Relaxed structures: Pb2MoO5

In Pb2MoO5, one O atom in 20 (site 3 of 4) was replaced by H or F. All runs used one cell of 32 atoms, in which the atoms and the lattice relaxed.

Pb2MoO5 (C2/m), relaxed in HSE06:
{"group": "C2/m", "cell": {"a": 14.33, "b": 5.869, "c": 7.451, "beta": 112.54}, "sites": [["Mo", "4i", 0.1717, 0.5, 0.6551], ["O", "4g", 0, 0.2477, 0], ["O", "4i", 0.1013, 0.5, 0.3999], ["O", "4i", 0.1979, 0, 0.2945], ["O", "8j", 0.1428, 0.2617, 0.7644], ["Pb", "4i", 0.0127, 0, 0.2499], ["Pb", "4i", 0.1338, 0.5, 0.1044]]}

Pb2MoO5 (C2/m), relaxed in PBEsol:
{"group": "C2/m", "cell": {"a": 14.153, "b": 5.79, "c": 7.317, "beta": 112.88}, "sites": [["Mo", "4i", 0.1699, 0.5, 0.6595], ["O", "4g", 0, 0.2469, 0], ["O", "4i", 0.0906, 0.5, 0.4005], ["O", "4i", 0.1993, 0, 0.3061], ["O", "8j", 0.1461, 0.2564, 0.7805], ["Pb", "4i", 0.0112, 0, 0.2552], ["Pb", "4i", 0.1365, 0.5, 0.1105]]}

Pb2MoO5 (started in C2/m), relaxed in PBE0-1/3:
{"group": "P-1", "cell": {"a": 5.837, "b": 7.42, "c": 7.724, "alpha": 111.05, "beta": 112.2, "gamma": 90.01}, "sites": [["Mo", "2i", 0.3288, 0.3444, 0.6577], ["O", "2i", 0.1191, 0.2351, 0.7151], ["O", "2i", 0.1986, 0.2937, 0.3971], ["O", "2i", 0.2476, 0, 0], ["O", "2i", 0.3996, 0.6004, 0.7993], ["O", "2i", 0.4041, 0.7649, 0.2849], ["Pb", "2i", 0.0135, 0.2507, 0.0268], ["Pb", "2i", 0.3663, 0.8948, 0.7325]]}

H substituting for O (site 3 of 4) in Pb2MoO5 (C2/m), 1 in 20, spin-polarized, relaxed in HSE06:
32
Lattice="-7.1671 -2.9874 -0.0821 -4.1529 2.8241 -6.9146 2.9442 -5.9683 -7.0004" pbc="T T T"
O -3.707 -4.966 -12.69
Pb -1.914 -3.374 -12.195
O -6.422 -5.776 -11.914
H -4.2 -5.548 -10.107
Mo -7.852 -3.019 -9.38
O -6.136 -3.135 -9.001
O -1.269 -4.453 -8.707
Pb -3.628 -2.966 -8.685
O -8.483 -1.556 -8.676
O -1.507 -1.368 -8.512
Pb -5.832 -5.876 -7.801
Pb -5.817 -0.017 -7.71
O -4.141 -4.543 -7.083
O -4.393 -7.523 -7.039
O -4.094 1.321 -6.964
O -4.225 -1.628 -6.908
Pb -2.657 -6.239 -6.25
Pb -2.58 -0.239 -6.195
O -6.762 -5.03 -5.757
Pb -4.705 -3.215 -5.278
O -0.082 -4.755 -5.027
O -2.237 -2.889 -4.889
O -7.029 -1.761 -4.905
Mo -7.658 -0.163 -4.66
Mo -0.515 -3.132 -4.605
O -3.948 -5.83 -4.224
O -3.873 0.059 -4.159
O -0.131 -2.84 -2.917
Mo -3.686 0.01 -2.392
O -1.998 -0.27 -1.964
Pb -6.67 -2.988 -1.783
O -4.654 -1.254 -1.662

H substituting for O (site 3 of 4) in Pb2MoO5 (C2/m), 1 in 20, spin-polarized, relaxed in PBEsol:
32
Lattice="-7.0668 -2.9695 -0.0618 -4.0871 2.8323 -6.7334 2.8909 -5.8599 -6.7612" pbc="T T T"
O -3.746 -4.8 -12.233
Pb -1.883 -3.19 -11.803
O -6.392 -5.598 -11.368
Mo -4.667 -5.939 -11.134
H -3.951 -5.256 -9.691
Mo -7.765 -2.993 -9.101
O -6.016 -3.111 -8.871
Pb -3.531 -2.93 -8.503
O -1.266 -4.374 -8.31
O -8.348 -1.551 -8.274
O -1.454 -1.404 -8.227
Pb -5.75 -5.847 -7.674
Pb -5.75 -0.001 -7.536
O -4.072 -4.487 -6.896
O -4.299 -7.438 -6.83
O -4.037 1.335 -6.769
O -4.207 -1.592 -6.734
Pb -2.585 -6.11 -6.035
Pb -2.519 -0.225 -6.008
O -6.74 -4.779 -5.586
O -0.002 -4.601 -5.072
Pb -4.703 -3.168 -5.104
O -2.243 -2.831 -4.688
O -6.994 -1.705 -4.656
Mo -0.488 -3.018 -4.494
O -4.065 -5.747 -4.11
O -3.929 0.061 -4.067
O -0.051 -2.831 -2.781
Mo -3.649 -0.014 -2.307
O -1.933 -0.3 -1.972
Pb -6.514 -3.02 -1.789
O -4.569 -1.322 -1.544

H substituting for O (site 3 of 4) in Pb2MoO5 (C2/m), 1 in 20, spin-polarized, relaxed in r2SCAN:
32
Lattice="-7.1467 -2.9528 -0.017 -4.1047 2.8493 -6.7175 2.9789 -5.8562 -6.7747" pbc="T T T"
O -3.682 -4.685 -12.26
Pb -1.825 -3.145 -11.772
O -6.314 -5.682 -11.392
H -4.03 -5.509 -9.68
Mo -7.85 -2.969 -9.019
O -6.098 -3.043 -8.775
Pb -3.543 -2.904 -8.456
O -1.289 -4.372 -8.327
O -8.47 -1.508 -8.263
O -1.445 -1.38 -8.15
Pb -5.787 -5.794 -7.546
Pb -5.76 0.007 -7.487
O -4.294 -7.385 -6.765
O -4.099 -4.439 -6.834
O -4.158 -1.55 -6.703
O -4.053 1.381 -6.743
Pb -2.597 -6.048 -5.961
Pb -2.522 -0.151 -5.95
O -6.741 -4.731 -5.514
O 0.091 -4.564 -5.086
O -6.87 -1.637 -5.051
Pb -4.713 -3.055 -5.047
O -2.166 -2.837 -4.681
Mo -0.416 -3 -4.48
Mo -7.554 -0.109 -4.501
O -4.113 -5.835 -4.048
O -4.03 -0.031 -4.019
O -0.001 -2.828 -2.763
Mo -3.718 -0.023 -2.261
O -1.984 -0.231 -1.963
Pb -6.61 -2.968 -1.714
O -4.595 -1.323 -1.442

H substituting for O (site 3 of 4) in Pb2MoO5 (C2/m), 1 in 20, spin-polarized, relaxed in PBE0-1/3:
32
Lattice="-7.1566 -2.9659 -0.0685 -4.1415 2.8214 -6.8682 2.949 -5.9168 -6.9425" pbc="T T T"
O -3.686 -4.872 -12.593
Pb -1.897 -3.305 -12.088
O -6.382 -5.726 -11.807
H -4.169 -5.55 -10.018
Mo -7.848 -2.994 -9.293
O -6.136 -3.094 -8.928
O -1.297 -4.426 -8.623
Pb -3.617 -2.936 -8.617
O -8.49 -1.547 -8.585
O -1.494 -1.367 -8.441
Pb -5.818 -5.825 -7.721
Pb -5.801 -0.001 -7.648
O -4.368 -7.452 -6.961
O -4.141 -4.492 -7.016
O -4.204 -1.595 -6.855
O -4.089 1.336 -6.91
Pb -2.652 -6.164 -6.178
Pb -2.572 -0.208 -6.143
O -6.741 -4.96 -5.697
Pb -4.703 -3.152 -5.223
O -0.048 -4.696 -4.993
O -6.976 -1.725 -4.975
O -2.21 -2.859 -4.844
Mo -7.625 -0.153 -4.652
Mo -0.494 -3.086 -4.564
O -3.962 -5.808 -4.176
O -3.885 0.042 -4.124
O -0.113 -2.796 -2.881
Mo -3.69 0.004 -2.364
O -2 -0.238 -1.949
Pb -6.66 -2.969 -1.756
O -4.625 -1.273 -1.632

F substituting for O (site 3 of 4) in Pb2MoO5 (C2/m), 1 in 20, spin-polarized, relaxed in HSE06:
32
Lattice="-7.1687 -2.975 -0.1546 -4.191 2.7375 -6.9495 2.9152 -6.0353 -7.0994" pbc="T T T"
O -3.794 -5.068 -12.831
Pb -1.996 -3.545 -12.31
O -6.466 -6.068 -12.16
O -8.127 -3.191 -11.258
F -4.16 -5.612 -10.176
Mo -0.79 -6.034 -9.53
Mo -7.892 -3.097 -9.503
O -6.18 -3.174 -9.1
O -1.314 -4.516 -8.87
O -8.551 -1.606 -8.894
Pb -3.637 -3.022 -8.79
O -1.541 -1.426 -8.501
Pb -5.859 -5.903 -7.921
Pb -5.857 -0.129 -7.779
O -4.43 -7.568 -7.174
O -4.161 -4.594 -7.166
O -4.258 -1.688 -6.983
O -4.151 1.254 -7.021
Pb -2.694 -6.289 -6.381
Pb -2.624 -0.31 -6.238
O -6.767 -5.099 -5.85
Pb -4.749 -3.275 -5.375
O -7.044 -1.823 -5.349
O -0.13 -4.826 -5.037
O -2.264 -2.929 -4.962
Mo -7.673 -0.298 -4.809
Mo -0.552 -3.193 -4.638
O -3.961 -0.015 -4.192
O -0.194 -2.895 -2.943
O -1.998 -0.228 -2.065
Pb -6.681 -2.937 -1.827
O -4.619 -1.259 -1.623

F substituting for O (site 3 of 4) in Pb2MoO5 (C2/m), 1 in 20, spin-polarized, relaxed in PBEsol:
32
Lattice="-7.0135 -2.9347 -0.0573 -4.0235 2.7306 -6.7329 2.9448 -5.9562 -6.9432" pbc="T T T"
O -3.67 -4.896 -12.441
Pb -1.757 -3.386 -11.954
O -6.136 -6.326 -11.496
O -7.992 -3.269 -10.877
F -3.98 -5.489 -9.761
O -4.018 -0.219 -9.53
Mo -7.657 -3.008 -9.146
O -5.909 -3.026 -8.86
O -1.112 -4.419 -8.595
Pb -3.369 -2.94 -8.555
O -8.29 -1.455 -8.625
O -1.377 -1.343 -8.079
Pb -5.676 -5.785 -7.704
Pb -5.632 -0.138 -7.583
O -4.257 -7.456 -6.945
O -3.937 -4.501 -6.919
O -4.038 -1.638 -6.77
O -3.951 1.286 -6.795
Pb -2.527 -6.145 -6.12
Pb -2.449 -0.243 -5.928
O -6.584 -4.874 -5.605
O -6.768 -1.721 -5.515
Pb -4.639 -3.148 -5.157
O 0.018 -4.724 -5.083
O -2.164 -2.9 -4.714
Mo -7.326 -0.327 -4.588
Mo -0.422 -3.127 -4.514
O -4.13 -0.142 -4.053
Mo -3.677 -0.041 -2.324
O -1.948 -0.365 -2.146
Pb -6.502 -2.873 -1.774
O -4.564 -1.244 -1.366

F substituting for O (site 3 of 4) in Pb2MoO5 (C2/m), 1 in 20, spin-polarized, relaxed in r2SCAN:
32
Lattice="-7.0799 -2.939 -0.022 -4.0501 2.7882 -6.7258 2.9944 -5.9343 -6.894" pbc="T T T"
O -3.632 -4.806 -12.336
Pb -1.697 -3.268 -11.889
O -6.14 -6.271 -11.411
O -8.074 -3.201 -10.831
F -4.009 -5.52 -9.641
O -4.034 -0.111 -9.513
Mo -7.736 -2.995 -9.091
O -5.986 -3.014 -8.821
O -1.209 -4.431 -8.474
Pb -3.425 -2.932 -8.517
O -8.383 -1.474 -8.502
O -1.379 -1.356 -8.104
Pb -5.71 -5.806 -7.618
Pb -5.665 -0.081 -7.55
O -4.216 -7.424 -6.864
O -4.01 -4.463 -6.861
O -4.06 -1.583 -6.752
O -3.975 1.35 -6.768
Pb -2.54 -6.054 -6.056
Pb -2.466 -0.178 -5.919
O -6.664 -4.788 -5.543
O -6.806 -1.643 -5.545
O 0.119 -4.639 -5.109
Pb -4.68 -3.068 -5.123
O -2.144 -2.931 -4.713
Mo -7.373 -0.27 -4.581
Mo -0.394 -3.076 -4.508
O -4.133 -0.13 -4.019
Mo -3.717 -0.033 -2.281
O -1.976 -0.251 -2.075
Pb -6.546 -2.901 -1.725
O -4.552 -1.293 -1.358

F substituting for O (site 3 of 4) in Pb2MoO5 (C2/m), 1 in 20, spin-polarized, relaxed in PBE0-1/3:
32
Lattice="-7.1555 -2.9532 -0.1411 -4.1812 2.7414 -6.9002 2.9201 -5.9869 -7.0337" pbc="T T T"
O -3.77 -4.989 -12.722
Pb -1.981 -3.473 -12.201
O -6.434 -6.002 -12.047
O -8.127 -3.149 -11.162
F -4.147 -5.576 -10.066
Mo -7.883 -3.068 -9.413
O -6.174 -3.134 -9.027
O -1.33 -4.495 -8.766
O -8.551 -1.6 -8.781
Pb -3.627 -2.99 -8.717
O -1.523 -1.43 -8.437
Pb -5.843 -5.855 -7.837
Pb -5.84 -0.11 -7.716
O -4.4 -7.499 -7.1
O -4.161 -4.543 -7.093
O -4.146 1.272 -6.965
O -4.236 -1.654 -6.926
Pb -2.684 -6.214 -6.312
Pb -2.619 -0.273 -6.184
O -6.754 -5.009 -5.784
Pb -4.741 -3.217 -5.314
O -7.008 -1.779 -5.338
O -0.088 -4.759 -5.043
O -2.24 -2.907 -4.909
Mo -7.649 -0.272 -4.777
Mo -0.53 -3.151 -4.603
O -3.966 -0.019 -4.158
O -0.166 -2.884 -2.911
Mo -3.705 -0.005 -2.403
O -1.999 -0.21 -2.049
Pb -6.664 -2.921 -1.804
O -4.595 -1.277 -1.603
